Relaxed structures: Ti2Ta2Nb2C3

In Ti2Ta2Nb2C3, every Nb atom was replaced by Cr or W. Each began in the structure of Ti2Ta2Nb2C3, and the atoms and the lattice relaxed within its symmetry.

Ti2Ta2Nb2C3 (C2/m), relaxed in r2SCAN (VASP):
{"group": "C2/m", "cell": {"a": 10.93, "b": 3.128, "c": 7.498, "beta": 105.88}, "sites": [["C", "2a", 0, 0, 0], ["C", "4i", 0.1667, 0.5, 0.3339], ["Nb", "4i", 0.0196, 0, 0.2914], ["Ta", "4i", 0.1896, 0.5, 0.6302], ["Ti", "4i", 0.142, 0.5, 0.0401]]}

Ti2Ta2Cr2C3 (C2/m), relaxed in PBEsol (Quantum ESPRESSO):
{"group": "C2/m", "cell": {"a": 10.335, "b": 2.984, "c": 7.14, "beta": 105.6}, "sites": [["C", "2a", 0, 0, 0], ["C", "4i", 0.1655, 0.5, 0.3276], ["Cr", "4i", 0.0307, 0, 0.2809], ["Ta", "4i", 0.1748, 0.5, 0.6278], ["Ti", "4i", 0.1431, 0.5, 0.0313]]}

Ti2Ta2W2C3 (C2/m), relaxed in PBEsol (Quantum ESPRESSO):
{"group": "C2/m", "cell": {"a": 10.917, "b": 3.046, "c": 7.124, "beta": 104.06}, "sites": [["C", "2a", 0, 0, 0], ["C", "4i", 0.166, 0.5, 0.3314], ["Ta", "4i", 0.1884, 0.5, 0.64], ["Ti", "4i", 0.1388, 0.5, 0.0268], ["W", "4i", 0.0275, 0, 0.2979]]}

Ti2Ta2Cr2C3 (C2/m), held on the lattice of Ti2Ta2Nb2C3, relaxed in r2SCAN (VASP):
{"group": "C2/m", "cell": {"a": 10.935, "b": 3.128, "c": 7.496, "beta": 105.85}, "sites": [["C", "2a", 0, 0, 0], ["C", "4i", 0.1674, 0.5, 0.3306], ["Cr", "4i", 0.0347, 0, 0.2761], ["Ta", "4i", 0.1804, 0.5, 0.6262], ["Ti", "4i", 0.1399, 0.5, 0.0359]]}

Ti2Ta2Cr2C3 (C2/m), held on the lattice of Ti2Ta2Nb2C3, relaxed in PBEsol (Quantum ESPRESSO):
{"group": "C2/m", "cell": {"a": 10.696, "b": 3.119, "c": 7.559, "beta": 107.04}, "sites": [["C", "2a", 0, 0, 0], ["C", "4i", 0.1662, 0.5, 0.3301], ["Cr", "4i", 0.0323, 0, 0.2711], ["Ta", "4i", 0.1798, 0.5, 0.6225], ["Ti", "4i", 0.1423, 0.5, 0.0408]]}
